Relaxed structures: ScSi

Hydrostatic pressure was applied to ScSi. The atoms and the lattice relaxed at each pressure.

ScSi (Cmcm), relaxed in r2SCAN-L (VASP):
{"group": "Cmcm", "cell": {"a": 3.985, "b": 9.856, "c": 3.654}, "sites": [["Sc", "4c", 0, 0.139, 0.75], ["Si", "4c", 0, 0.4189, 0.75]]}

ScSi (Cmcm), relaxed in HSEsol (our DFT code):
{"group": "Cmcm", "cell": {"a": 3.956, "b": 9.821, "c": 3.623}, "sites": [["Sc", "4c", 0, 0.139, 0.75], ["Si", "4c", 0, 0.4188, 0.75]]}

ScSi (Cmcm), at 2.5 GPa, relaxed in r2SCAN (our DFT code):
{"group": "Cmcm", "cell": {"a": 3.962, "b": 9.823, "c": 3.635}, "sites": [["Sc", "4c", 0, 0.1392, 0.75], ["Si", "4c", 0, 0.4192, 0.75]]}

ScSi (Cmcm), at 2.5 GPa, relaxed in PBEsol (our DFT code):
{"group": "Cmcm", "cell": {"a": 3.919, "b": 9.753, "c": 3.611}, "sites": [["Sc", "4c", 0, 0.1392, 0.75], ["Si", "4c", 0, 0.4184, 0.75]]}

ScSi (Cmcm), at 2.5 GPa, relaxed in LDA (GPAW):
{"group": "Cmcm", "cell": {"a": 3.878, "b": 9.672, "c": 3.59}, "sites": [["Sc", "4c", 0, 0.1392, 0.75], ["Si", "4c", 0, 0.4182, 0.75]]}

ScSi (Cmcm), at 2.5 GPa, relaxed in r2SCAN-L (VASP):
{"group": "Cmcm", "cell": {"a": 3.952, "b": 9.787, "c": 3.629}, "sites": [["Sc", "4c", 0, 0.1392, 0.75], ["Si", "4c", 0, 0.4188, 0.75]]}

ScSi (Cmcm), at 2.5 GPa, relaxed in HSE06 (our DFT code):
{"group": "Cmcm", "cell": {"a": 3.956, "b": 9.818, "c": 3.621}, "sites": [["Sc", "4c", 0, 0.1394, 0.75], ["Si", "4c", 0, 0.4188, 0.75]]}

ScSi (Cmcm), at 2.5 GPa, relaxed in HSEsol (our DFT code):
{"group": "Cmcm", "cell": {"a": 3.923, "b": 9.756, "c": 3.601}, "sites": [["Sc", "4c", 0, 0.1393, 0.75], ["Si", "4c", 0, 0.4187, 0.75]]}

ScSi (Cmcm), at 5 GPa, relaxed in r2SCAN (our DFT code):
{"group": "Cmcm", "cell": {"a": 3.931, "b": 9.759, "c": 3.612}, "sites": [["Sc", "4c", 0, 0.1394, 0.75], ["Si", "4c", 0, 0.4191, 0.75]]}

ScSi (Cmcm), at 5 GPa, relaxed in PBEsol (our DFT code):
{"group": "Cmcm", "cell": {"a": 3.888, "b": 9.691, "c": 3.588}, "sites": [["Sc", "4c", 0, 0.1395, 0.75], ["Si", "4c", 0, 0.4183, 0.75]]}

ScSi (Cmcm), at 5 GPa, relaxed in LDA (GPAW):
{"group": "Cmcm", "cell": {"a": 3.849, "b": 9.614, "c": 3.568}, "sites": [["Sc", "4c", 0, 0.1394, 0.75], ["Si", "4c", 0, 0.4181, 0.75]]}

ScSi (Cmcm), at 5 GPa, relaxed in r2SCAN-L (VASP):
{"group": "Cmcm", "cell": {"a": 3.922, "b": 9.724, "c": 3.606}, "sites": [["Sc", "4c", 0, 0.1394, 0.75], ["Si", "4c", 0, 0.4188, 0.75]]}

ScSi (Cmcm), at 5 GPa, relaxed in HSE06 (our DFT code):
{"group": "Cmcm", "cell": {"a": 3.925, "b": 9.756, "c": 3.599}, "sites": [["Sc", "4c", 0, 0.1396, 0.75], ["Si", "4c", 0, 0.4188, 0.75]]}

ScSi (Cmcm), at 5 GPa, relaxed in HSEsol (our DFT code):
{"group": "Cmcm", "cell": {"a": 3.894, "b": 9.696, "c": 3.58}, "sites": [["Sc", "4c", 0, 0.1395, 0.75], ["Si", "4c", 0, 0.4186, 0.75]]}

ScSi (Cmcm), at 7.5 GPa, relaxed in r2SCAN (our DFT code):
{"group": "Cmcm", "cell": {"a": 3.903, "b": 9.7, "c": 3.591}, "sites": [["Sc", "4c", 0, 0.1396, 0.75], ["Si", "4c", 0, 0.419, 0.75]]}

ScSi (Cmcm), at 7.5 GPa, relaxed in PBEsol (our DFT code):
{"group": "Cmcm", "cell": {"a": 3.861, "b": 9.634, "c": 3.568}, "sites": [["Sc", "4c", 0, 0.1397, 0.75], ["Si", "4c", 0, 0.4182, 0.75]]}

ScSi (Cmcm), at 7.5 GPa, relaxed in LDA (GPAW):
{"group": "Cmcm", "cell": {"a": 3.823, "b": 9.56, "c": 3.549}, "sites": [["Sc", "4c", 0, 0.1396, 0.75], ["Si", "4c", 0, 0.418, 0.75]]}

ScSi (Cmcm), at 7.5 GPa, relaxed in r2SCAN-L (VASP):
{"group": "Cmcm", "cell": {"a": 3.895, "b": 9.667, "c": 3.584}, "sites": [["Sc", "4c", 0, 0.1396, 0.75], ["Si", "4c", 0, 0.4187, 0.75]]}

ScSi (Cmcm), at 7.5 GPa, relaxed in HSE06 (our DFT code):
{"group": "Cmcm", "cell": {"a": 3.897, "b": 9.698, "c": 3.578}, "sites": [["Sc", "4c", 0, 0.1398, 0.75], ["Si", "4c", 0, 0.4187, 0.75]]}

ScSi (Cmcm), at 7.5 GPa, relaxed in HSEsol (our DFT code):
{"group": "Cmcm", "cell": {"a": 3.868, "b": 9.641, "c": 3.56}, "sites": [["Sc", "4c", 0, 0.1397, 0.75], ["Si", "4c", 0, 0.4185, 0.75]]}
